Relaxed structures: Sc15SnO24

A second Sn atom was put on Sc sites at different distances from the first, in Sn-doped Sc2O3. All runs used one cell of 40 atoms, in which the atoms and the lattice relaxed.

Sc15SnO24 (C2), spin-polarized, relaxed in HSE06:
{"group": "C2", "cell": {"a": 13.936, "b": 9.873, "c": 9.866, "beta": 134.91}, "sites": [["O", "4c", 0.1086, 0.1185, 0.5132], ["O", "4c", 0.1088, 0.6183, 0.7039], ["O", "4c", 0.1089, 0.8821, 0.0134], ["O", "4c", 0.1143, 0.3758, 0.2152], ["O", "4c", 0.116, 0.8464, 0.4758], ["O", "4c", 0.118, 0.3468, 0.7591], ["O", "4c", 0.1184, 0.1551, 0.9787], ["O", "4c", 0.122, 0.6564, 0.2684], ["O", "4c", 0.1534, 0.1067, 0.2848], ["O", "4c", 0.1537, 0.3914, 0.5233], ["O", "4c", 0.1558, 0.8907, 0.7869], ["O", "4c", 0.1618, 0.6149, 0.0262], ["Sc", "2a", 0, 0.0365, 0], ["Sc", "2b", 0, 0.4644, 0.5], ["Sc", "2b", 0, 0.9638, 0.5], ["Sc", "4c", 0.0353, 0.248, 0.2875], ["Sc", "4c", 0.0377, 0.7518, 0.7867], ["Sc", "4c", 0.2474, 0.999, 0.5313], ["Sc", "4c", 0.2478, 0.7476, 0.7468], ["Sc", "4c", 0.2486, 0.2519, 0.7483], ["Sc", "4c", 0.249, 0.0002, 0.0363], ["Sn", "2a", 0, 0.5319, 0]]}

Sc15SnO24 (C2), spin-polarized, relaxed in PBEsol:
{"group": "C2", "cell": {"a": 13.89, "b": 9.837, "c": 9.833, "beta": 134.91}, "sites": [["O", "4c", 0.1083, 0.1188, 0.5131], ["O", "4c", 0.1085, 0.6186, 0.7035], ["O", "4c", 0.1085, 0.8817, 0.0131], ["O", "4c", 0.114, 0.3756, 0.215], ["O", "4c", 0.1163, 0.8463, 0.4758], ["O", "4c", 0.1184, 0.3468, 0.7599], ["O", "4c", 0.1188, 0.1552, 0.9787], ["O", "4c", 0.1224, 0.6567, 0.2692], ["O", "4c", 0.1533, 0.1065, 0.2844], ["O", "4c", 0.1536, 0.3918, 0.5235], ["O", "4c", 0.1559, 0.891, 0.7867], ["O", "4c", 0.1621, 0.6143, 0.0267], ["Sc", "2a", 0, 0.0368, 0], ["Sc", "2b", 0, 0.4641, 0.5], ["Sc", "2b", 0, 0.9634, 0.5], ["Sc", "4c", 0.0356, 0.2478, 0.288], ["Sc", "4c", 0.0382, 0.752, 0.787], ["Sc", "4c", 0.2472, 0.999, 0.5313], ["Sc", "4c", 0.2477, 0.7474, 0.7467], ["Sc", "4c", 0.2484, 0.252, 0.7481], ["Sc", "4c", 0.2489, 0.0002, 0.0367], ["Sn", "2a", 0, 0.5323, 0]]}

Sc15SnO24 (C2), spin-polarized, relaxed in r2SCAN:
{"group": "C2", "cell": {"a": 13.95, "b": 9.884, "c": 9.875, "beta": 134.9}, "sites": [["O", "4c", 0.1084, 0.1187, 0.5132], ["O", "4c", 0.1084, 0.6186, 0.7035], ["O", "4c", 0.1086, 0.8819, 0.0133], ["O", "4c", 0.1138, 0.3759, 0.2142], ["O", "4c", 0.1163, 0.8462, 0.4758], ["O", "4c", 0.1183, 0.3468, 0.7598], ["O", "4c", 0.1187, 0.1552, 0.9785], ["O", "4c", 0.1218, 0.6562, 0.268], ["O", "4c", 0.1535, 0.1066, 0.2846], ["O", "4c", 0.1538, 0.3917, 0.5235], ["O", "4c", 0.1559, 0.8911, 0.7868], ["O", "4c", 0.1614, 0.6142, 0.0264], ["Sc", "2a", 0, 0.0364, 0], ["Sc", "2b", 0, 0.4645, 0.5], ["Sc", "2b", 0, 0.9639, 0.5], ["Sc", "4c", 0.0353, 0.248, 0.2875], ["Sc", "4c", 0.0376, 0.7519, 0.7866], ["Sc", "4c", 0.2475, 0.999, 0.5313], ["Sc", "4c", 0.2478, 0.7476, 0.7469], ["Sc", "4c", 0.2486, 0.2519, 0.7483], ["Sc", "4c", 0.249, 0.0002, 0.0362], ["Sn", "2a", 0, 0.5318, 0]]}

Sc7SnO12 (P1), close pair, relaxed in HSE06:
40
Lattice="-4.9742 4.9745 4.9577 4.9958 -4.9645 4.9693 4.9339 4.9242 -4.9478" pbc="T T T"
Sc 4.59 4.931 -2.513
O 6.154 1.34 -1.304
O 3.706 3.53 -1.299
O 1.543 1.155 -1.079
O 3.38 6.147 -1.087
Sc 7.454 0.288 -0.027
Sc 2.41 4.594 0.002
Sn 4.937 2.506 0.248
Sc -0.039 7.41 0.375
O 1.485 6.116 1.023
O 3.315 1.093 1.191
O -1.102 1.575 1.197
O 1.067 3.399 1.176
O 1.18 -1.108 1.535
O 3.674 4.005 1.607
O -1.186 6.081 1.554
O 6.267 0.96 1.662
Sc 0.34 4.92 2.436
Sc 4.581 -0.02 2.513
Sn -2.472 2.473 2.51
Sc 2.472 2.476 2.499
Sc 2.486 7.376 2.458
O -1.175 3.849 3.442
O 6.073 -1.135 3.457
O 1.153 1.057 3.458
O 3.826 6.039 3.491
O 3.879 1.519 3.807
O 6.069 3.347 3.813
O 3.398 -1.186 3.87
O 1.505 3.726 3.907
Sc 4.98 -2.479 4.6
Sc 0.026 2.466 4.621
Sc 2.518 0.371 4.971
Sc -2.491 4.603 4.997
O 3.457 3.778 5.986
O 1.07 1.523 6.138
O -1.075 3.427 6.129
O 1.842 -1.021 6.294
Sc 2.444 2.499 7.411
Sc 0.392 0.03 7.471

Sc7SnO12 (P1), close pair, relaxed in PBEsol:
40
Lattice="-4.9693 4.958 4.9484 4.9679 -4.9581 4.9471 4.9276 4.9164 -4.9486" pbc="T T T"
Sc 4.585 4.925 -2.526
Sn 2.452 7.383 -2.449
O 6.151 1.356 -1.316
O 3.719 3.546 -1.312
O 1.553 1.163 -1.081
O 3.378 6.138 -1.086
Sc 7.438 0.291 -0.05
Sc 2.41 4.581 -0.005
Sn 4.908 2.462 0.251
Sc -0.041 7.391 0.371
O 1.479 6.104 1.007
O 3.246 1.062 1.223
O -1.093 1.567 1.187
O 1.059 3.394 1.173
O 1.179 -1.109 1.531
O -1.193 6.055 1.547
O 6.234 0.935 1.627
O 3.66 3.986 1.592
Sc 0.341 4.91 2.422
Sc 2.479 7.356 2.433
Sc 4.549 -0.029 2.503
Sc 2.456 2.469 2.493
O 6.058 -1.133 3.437
O -1.185 3.856 3.425
O 1.148 1.054 3.453
O 3.81 6.018 3.46
O 3.863 1.511 3.789
O 6.02 3.35 3.775
O 3.387 -1.19 3.857
O 1.482 3.723 3.891
Sc 4.967 -2.478 4.572
Sc 0.018 2.46 4.604
Sc 2.497 0.371 4.945
Sc -2.499 4.581 4.987
O 3.433 3.754 5.951
O 1.054 1.514 6.119
O -1.077 3.412 6.11
O 1.759 -1.061 6.206
Sc 0.372 0.03 7.443
Sc 2.427 2.492 7.382

Sc7SnO12 (P1), close pair, relaxed in r2SCAN:
40
Lattice="-4.9719 4.9823 4.959 5.0063 -4.965 4.9762 4.9306 4.9238 -4.9418" pbc="T T T"
Sc 4.591 4.929 -2.506
O 6.134 1.338 -1.291
O 3.706 3.515 -1.29
O 1.535 1.158 -1.072
O 3.383 6.143 -1.074
Sc 7.455 0.284 -0.016
Sc 2.408 4.593 0.011
Sn 4.955 2.523 0.249
Sc -0.041 7.415 0.38
O 1.488 6.124 1.031
O 3.347 1.116 1.165
O -1.099 1.571 1.199
O 1.063 3.396 1.183
O 1.187 -1.104 1.539
O 3.674 4.014 1.618
O -1.189 6.084 1.558
O 6.27 0.963 1.666
Sc 0.337 4.922 2.442
Sc 4.59 -0.018 2.516
Sn -2.469 2.474 2.515
Sc 2.481 2.481 2.501
Sc 2.487 7.383 2.469
O 6.082 -1.128 3.464
O 1.163 1.056 3.457
O -1.171 3.855 3.455
O 3.822 6.044 3.503
O 3.892 1.523 3.808
O 6.074 3.353 3.83
O 3.399 -1.188 3.878
O 1.515 3.727 3.916
Sc 4.985 -2.478 4.608
Sc 0.033 2.467 4.628
Sc 2.526 0.374 4.976
Sc -2.483 4.615 4.999
O 3.465 3.781 5.998
O 1.071 1.529 6.148
O -1.066 3.436 6.14
O 1.875 -1.002 6.319
Sc 2.452 2.503 7.422
Sc 0.399 0.033 7.48

Sc7SnO12 (P1), middle pair, relaxed in HSE06:
40
Lattice="-4.9601 4.9829 4.9565 4.9999 -4.9627 4.9761 4.9197 4.9223 -4.9364" pbc="T T T"
Sc 4.583 4.979 -2.471
O 6.147 1.338 -1.285
O 3.67 3.483 -1.311
O 1.575 1.18 -1.105
O 3.425 6.119 -1.036
Sc 7.444 0.294 0.003
Sc 2.437 4.612 0.038
Sn 5.008 2.48 0.276
Sc -0.011 7.431 0.372
O 1.469 6.123 1.031
O 3.309 1.093 1.196
O -1.073 1.517 1.184
O 1.061 3.408 1.17
O 1.168 -1.11 1.551
O 6.216 0.961 1.602
O 3.667 4.02 1.629
O -1.202 6.105 1.595
Sc 4.58 -0.005 2.489
Sc -2.468 2.485 2.508
Sc 2.482 2.481 2.504
Sc 0.346 4.906 2.472
Sc 2.486 7.387 2.472
O 6.081 -1.156 3.415
O 1.176 1.06 3.477
O -1.156 3.878 3.478
O 3.899 1.517 3.821
O 3.411 -1.188 3.885
O 6.034 3.417 3.853
O 1.522 3.734 3.895
Sc 4.947 -2.486 4.624
Sc -0.001 2.494 4.608
Sc 2.518 0.361 4.961
Sc -2.471 4.6 4.986
O 3.409 3.752 6.022
O -1.078 3.43 6.137
O 1.112 1.599 6.157
O 1.819 -1 6.287
Sn 2.446 2.502 7.417
Sc 0.406 -0.019 7.48
O -1.083 1.131 8.434

Sc7SnO12 (P1), middle pair, relaxed in PBEsol:
40
Lattice="-4.9554 4.9622 4.9469 4.9723 -4.9522 4.9538 4.9172 4.914 -4.937" pbc="T T T"
Sc 4.58 4.98 -2.487
Sc 2.448 7.385 -2.439
O 6.14 1.353 -1.3
O 3.697 3.5 -1.314
O 1.572 1.176 -1.097
O 3.417 6.114 -1.046
Sc 7.424 0.304 -0.015
Sc 2.429 4.603 0.028
Sn 4.971 2.458 0.278
Sc -0.005 7.412 0.361
O 1.467 6.108 1.017
O 3.254 1.071 1.212
O -1.072 1.523 1.181
O 1.057 3.4 1.169
O 1.169 -1.106 1.543
O 6.204 0.936 1.594
O 3.656 4.002 1.607
O -1.199 6.068 1.575
Sc 2.481 7.363 2.448
Sc 4.554 -0.006 2.478
Sc 2.465 2.473 2.496
Sc 0.346 4.889 2.459
O 6.063 -1.143 3.413
O 1.168 1.056 3.466
O -1.169 3.872 3.456
O 3.82 6.028 3.467
O 3.882 1.511 3.797
O 6.005 3.402 3.809
O 3.397 -1.19 3.868
O 1.504 3.726 3.884
Sc 4.926 -2.484 4.599
Sc -0.014 2.488 4.587
Sc 2.5 0.358 4.935
Sc -2.477 4.572 4.974
O 3.402 3.739 5.98
O 1.086 1.574 6.131
O -1.077 3.412 6.118
O 1.755 -1.038 6.214
Sn 2.43 2.492 7.388
Sc 0.388 -0.027 7.45

Sc7SnO12 (P1), middle pair, relaxed in r2SCAN:
40
Lattice="-4.9534 4.9877 4.9576 5.0115 -4.9562 4.9843 4.9167 4.9195 -4.9263" pbc="T T T"
Sc 4.585 4.973 -2.455
O 6.115 1.334 -1.269
O 3.671 3.446 -1.289
O 1.558 1.177 -1.095
O 3.435 6.106 -1.017
Sc 7.444 0.293 0.019
Sc 2.435 4.609 0.051
Sn 5.027 2.514 0.264
Sc -0.009 7.432 0.381
O 1.476 6.128 1.044
O 3.363 1.134 1.15
O -1.068 1.512 1.19
O 1.061 3.403 1.178
O 1.175 -1.101 1.554
O 6.223 0.977 1.609
O 3.671 4.029 1.643
O -1.199 6.103 1.596
Sc 4.594 0.006 2.49
Sc -2.464 2.484 2.516
Sc 2.493 2.488 2.507
Sc 0.342 4.905 2.478
Sc 2.49 7.393 2.49
O 6.09 -1.14 3.426
O 1.19 1.062 3.471
O -1.15 3.879 3.495
O 3.832 6.058 3.515
O 3.914 1.524 3.821
O 3.411 -1.186 3.893
O 6.046 3.42 3.877
O 1.537 3.734 3.909
Sc 4.948 -2.481 4.636
Sc 0.008 2.494 4.616
Sc 2.529 0.363 4.968
Sc -2.459 4.613 4.988
O 3.424 3.762 6.042
O 1.113 1.602 6.166
O -1.066 3.443 6.151
O 1.886 -0.968 6.341
Sn 2.453 2.504 7.429
Sc 0.419 -0.019 7.491

Sc7SnO12 (C2), far pair, relaxed in HSE06:
{"group": "C2", "cell": {"a": 13.951, "b": 9.916, "c": 9.918, "beta": 134.61}, "sites": [["O", "4c", 0.1064, 0.8863, 0.0127], ["O", "4c", 0.1078, 0.618, 0.7028], ["O", "4c", 0.1093, 0.119, 0.5147], ["O", "4c", 0.1111, 0.8477, 0.4742], ["O", "4c", 0.1158, 0.1557, 0.9812], ["O", "4c", 0.118, 0.3486, 0.7608], ["O", "4c", 0.1244, 0.3652, 0.2353], ["O", "4c", 0.1282, 0.6598, 0.2831], ["O", "4c", 0.1492, 0.0967, 0.2795], ["O", "4c", 0.1523, 0.3919, 0.5248], ["O", "4c", 0.1588, 0.8903, 0.7903], ["O", "4c", 0.1729, 0.628, 0.0296], ["Sc", "2b", 0, 0.4652, 0.5], ["Sc", "2b", 0, 0.9644, 0.5], ["Sc", "4c", 0.0361, 0.2484, 0.2924], ["Sc", "4c", 0.0376, 0.7509, 0.7864], ["Sc", "4c", 0.2432, 0.7488, 0.7399], ["Sc", "4c", 0.2479, 0.5015, 0.9621], ["Sc", "4c", 0.2485, 0.2507, 0.746], ["Sc", "4c", 0.2487, 0.9965, 0.5327], ["Sn", "2a", 0, 0.037, 0], ["Sn", "2a", 0, 0.5253, 0]]}

Sc7SnO12 (C2), far pair, relaxed in PBEsol:
{"group": "C2", "cell": {"a": 13.909, "b": 9.883, "c": 9.888, "beta": 134.62}, "sites": [["O", "4c", 0.107, 0.8848, 0.0127], ["O", "4c", 0.1072, 0.6182, 0.7023], ["O", "4c", 0.1092, 0.1191, 0.5153], ["O", "4c", 0.1116, 0.8478, 0.4741], ["O", "4c", 0.117, 0.156, 0.981], ["O", "4c", 0.1183, 0.3484, 0.7612], ["O", "4c", 0.1233, 0.3656, 0.2337], ["O", "4c", 0.1284, 0.6602, 0.2836], ["O", "4c", 0.1504, 0.0978, 0.2814], ["O", "4c", 0.1523, 0.3923, 0.5247], ["O", "4c", 0.1587, 0.8904, 0.7897], ["O", "4c", 0.1728, 0.6269, 0.0301], ["Sc", "2b", 0, 0.4648, 0.5], ["Sc", "2b", 0, 0.9639, 0.5], ["Sc", "4c", 0.0365, 0.2483, 0.2932], ["Sc", "4c", 0.038, 0.7507, 0.7866], ["Sc", "4c", 0.2429, 0.7489, 0.7393], ["Sc", "4c", 0.2475, 0.5012, 0.9615], ["Sc", "4c", 0.2483, 0.2506, 0.7456], ["Sc", "4c", 0.2489, 0.9969, 0.5336], ["Sn", "2a", 0, 0.037, 0], ["Sn", "2a", 0, 0.526, 0]]}

Sc7SnO12 (C2), far pair, relaxed in r2SCAN:
{"group": "C2", "cell": {"a": 13.964, "b": 9.927, "c": 9.927, "beta": 134.61}, "sites": [["O", "4c", 0.1064, 0.8859, 0.0126], ["O", "4c", 0.1074, 0.6182, 0.7024], ["O", "4c", 0.1091, 0.1192, 0.515], ["O", "4c", 0.1114, 0.8477, 0.474], ["O", "4c", 0.1162, 0.1558, 0.9811], ["O", "4c", 0.1183, 0.3484, 0.7614], ["O", "4c", 0.1235, 0.3655, 0.2337], ["O", "4c", 0.1281, 0.6598, 0.2832], ["O", "4c", 0.1495, 0.0969, 0.28], ["O", "4c", 0.1523, 0.3923, 0.5248], ["O", "4c", 0.1589, 0.8905, 0.7901], ["O", "4c", 0.1728, 0.6275, 0.0301], ["Sc", "2b", 0, 0.4652, 0.5], ["Sc", "2b", 0, 0.9644, 0.5], ["Sc", "4c", 0.0359, 0.2483, 0.2923], ["Sc", "4c", 0.0376, 0.7509, 0.7864], ["Sc", "4c", 0.2431, 0.7487, 0.7396], ["Sc", "4c", 0.2478, 0.5013, 0.9622], ["Sc", "4c", 0.2486, 0.2508, 0.746], ["Sc", "4c", 0.2488, 0.9968, 0.5329], ["Sn", "2a", 0, 0.037, 0], ["Sn", "2a", 0, 0.5248, 0]]}
